Relaxed structures: MgLa2

Films of MgLa2 with (100) faces were cut to different thicknesses. Each has the bulk's composition, and bare surfaces. Indices refer to the conventional cell of the ordered crystal (Cmcm). The in-plane lattice was held at the bulk's, and all atoms relaxed.

MgLa2 (Cmcm), relaxed in r2SCAN:
{"group": "Cmcm", "cell": {"a": 3.947, "b": 17.922, "c": 5.752}, "sites": [["La", "4c", 0, 0.0859, 0.75], ["La", "4c", 0, 0.2282, 0.25], ["Mg", "4c", 0, 0.4301, 0.75]]}

MgLa2 (Cmcm), relaxed in r2SCAN+D4:
{"group": "Cmcm", "cell": {"a": 3.925, "b": 17.852, "c": 5.737}, "sites": [["La", "4c", 0, 0.0862, 0.75], ["La", "4c", 0, 0.2283, 0.25], ["Mg", "4c", 0, 0.4303, 0.75]]}

The (100) surface of MgLa2 (Cmcm), 3.8 Å film, relaxed in r2SCAN:
12
Lattice="17.9211 0 0 0 5.7518 0 0 0 14.8918" pbc="T T F"
Mg 1.288 1.438 6.505
La 7.474 1.438 6.48
La 13.214 1.438 6.546
La 4.707 4.314 6.546
La 10.447 4.314 6.48
Mg 16.633 4.314 6.505
La 4.254 1.438 8.345
La 13.667 4.314 8.345
Mg 10.248 1.438 8.387
La 16.435 1.438 8.412
La 1.486 4.314 8.412
Mg 7.673 4.314 8.387

The (100) surface of MgLa2 (Cmcm), 3.8 Å film, relaxed in PBEsol:
12
Lattice="17.5277 0 0 0 5.7157 0 0 0 14.8918" pbc="T T F"
Mg 1.28 1.429 6.395
Mg 16.247 4.287 6.395
La 7.286 1.429 6.596
La 12.876 1.429 6.595
La 4.652 4.287 6.595
La 10.241 4.287 6.596
La 4.112 1.429 8.297
La 16.05 1.429 8.296
La 1.478 4.287 8.296
La 13.416 4.287 8.297
Mg 10.044 1.429 8.497
Mg 7.484 4.287 8.497

The (100) surface of MgLa2 (Cmcm), 3.8 Å film, relaxed in r2SCAN+D4:
12
Lattice="17.8537 0 0 0 5.7363 0 0 0 14.8918" pbc="T T F"
Mg 1.286 1.434 6.509
La 7.449 1.434 6.465
La 13.174 1.434 6.541
La 4.68 4.302 6.541
La 10.405 4.302 6.465
Mg 16.568 4.302 6.509
La 4.247 1.434 8.351
Mg 10.213 1.434 8.383
La 16.375 1.434 8.426
La 1.478 4.302 8.426
Mg 7.641 4.302 8.383
La 13.607 4.302 8.351

The (100) surface of MgLa2 (Cmcm), 5.7 Å film, relaxed in r2SCAN:
18
Lattice="17.9211 0 0 0 5.7518 0 0 0 16.7837" pbc="T T F"
Mg 1.255 1.438 6.401
Mg 16.666 4.314 6.401
La 7.508 1.438 6.536
La 13.257 1.438 6.506
La 4.664 4.314 6.506
La 10.413 4.314 6.536
La 4.074 1.438 8.392
Mg 10.382 1.438 8.392
La 16.347 1.438 8.392
La 1.574 4.314 8.392
Mg 7.539 4.314 8.392
La 13.847 4.314 8.392
La 7.508 1.438 10.248
La 10.413 4.314 10.248
La 13.257 1.438 10.278
La 4.664 4.314 10.278
Mg 1.255 1.438 10.383
Mg 16.666 4.314 10.383

The (100) surface of MgLa2 (Cmcm), 5.7 Å film, relaxed in PBEsol:
18
Lattice="17.5277 0 0 0 5.7157 0 0 0 16.7837" pbc="T T F"
Mg 1.193 1.429 6.465
Mg 16.335 4.287 6.465
La 7.268 1.429 6.588
La 12.921 1.429 6.569
La 4.607 4.287 6.569
La 10.26 4.287 6.588
La 3.973 1.429 8.392
Mg 10.079 1.429 8.392
La 15.911 1.429 8.392
La 1.617 4.287 8.392
Mg 7.449 4.287 8.392
La 13.555 4.287 8.392
La 7.268 1.429 10.196
La 12.921 1.429 10.215
La 4.607 4.287 10.215
La 10.26 4.287 10.196
Mg 1.193 1.429 10.319
Mg 16.335 4.287 10.319

The (100) surface of MgLa2 (Cmcm), 5.7 Å film, relaxed in r2SCAN+D4:
18
Lattice="17.8537 0 0 0 5.7363 0 0 0 16.7837" pbc="T T F"
Mg 1.251 1.434 6.389
Mg 16.603 4.302 6.389
La 7.479 1.434 6.533
La 13.216 1.434 6.503
La 4.638 4.302 6.503
La 10.375 4.302 6.533
La 4.053 1.434 8.392
Mg 10.346 1.434 8.392
La 16.291 1.434 8.392
La 1.563 4.302 8.392
Mg 7.507 4.302 8.392
La 13.801 4.302 8.392
La 7.479 1.434 10.251
La 13.216 1.434 10.28
La 4.638 4.302 10.28
La 10.375 4.302 10.251
Mg 1.251 1.434 10.395
Mg 16.603 4.302 10.395

The (100) surface of MgLa2 (Cmcm), 7.6 Å film, relaxed in r2SCAN:
24
Lattice="17.9211 0 0 0 5.7518 0 0 0 18.6755" pbc="T T F"
La 7.431 1.438 6.302
La 10.49 4.314 6.302
Mg 1.26 1.438 6.445
Mg 16.661 4.314 6.445
La 13.397 1.438 6.507
La 4.524 4.314 6.507
Mg 10.307 1.438 8.071
Mg 7.614 4.314 8.071
La 4.043 1.438 8.445
La 13.878 4.314 8.445
La 16.469 1.438 8.586
La 1.452 4.314 8.586
La 7.508 1.438 10.09
La 10.413 4.314 10.09
La 13.003 1.438 10.231
La 4.918 4.314 10.231
Mg 1.346 1.438 10.604
Mg 16.575 4.314 10.604
La 4.436 1.438 12.168
Mg 10.221 1.438 12.23
Mg 7.7 4.314 12.23
La 13.485 4.314 12.168
La 16.391 1.438 12.373
La 1.53 4.314 12.373

The (100) surface of MgLa2 (Cmcm), 7.6 Å film, relaxed in PBEsol:
24
Lattice="17.5277 0 0 0 5.7157 0 0 0 18.6755" pbc="T T F"
La 7.255 1.429 6.427
La 10.273 4.287 6.427
Mg 1.254 1.429 6.485
Mg 16.274 4.287 6.485
La 13.051 1.429 6.611
La 4.477 4.287 6.611
Mg 10.052 1.429 8.187
Mg 7.475 4.287 8.187
La 3.996 1.429 8.464
La 13.532 4.287 8.464
La 16.062 1.429 8.551
La 1.466 4.287 8.551
La 7.298 1.429 10.125
La 10.23 4.287 10.125
La 12.759 1.429 10.212
La 4.768 4.287 10.212
Mg 1.288 1.429 10.488
Mg 16.239 4.287 10.488
La 4.287 1.429 12.065
La 13.241 4.287 12.065
Mg 10.018 1.429 12.19
La 16.019 1.429 12.248
La 1.509 4.287 12.248
Mg 7.51 4.287 12.19

The (100) surface of MgLa2 (Cmcm), 7.6 Å film, relaxed in r2SCAN+D4:
24
Lattice="17.8537 0 0 0 5.7363 0 0 0 18.6755" pbc="T T F"
La 7.401 1.434 6.294
La 10.453 4.302 6.294
Mg 1.25 1.434 6.444
Mg 16.604 4.302 6.444
La 13.357 1.434 6.506
La 4.497 4.302 6.506
Mg 10.27 1.434 8.065
Mg 7.583 4.302 8.065
La 4.025 1.434 8.444
La 13.829 4.302 8.444
La 16.409 1.434 8.593
La 1.444 4.302 8.593
La 7.483 1.434 10.083
La 10.371 4.302 10.083
La 12.952 1.434 10.232
La 4.902 4.302 10.232
Mg 1.343 1.434 10.611
Mg 16.51 4.302 10.611
La 4.43 1.434 12.169
Mg 10.177 1.434 12.232
Mg 7.677 4.302 12.232
La 13.424 4.302 12.169
La 16.328 1.434 12.381
La 1.526 4.302 12.381
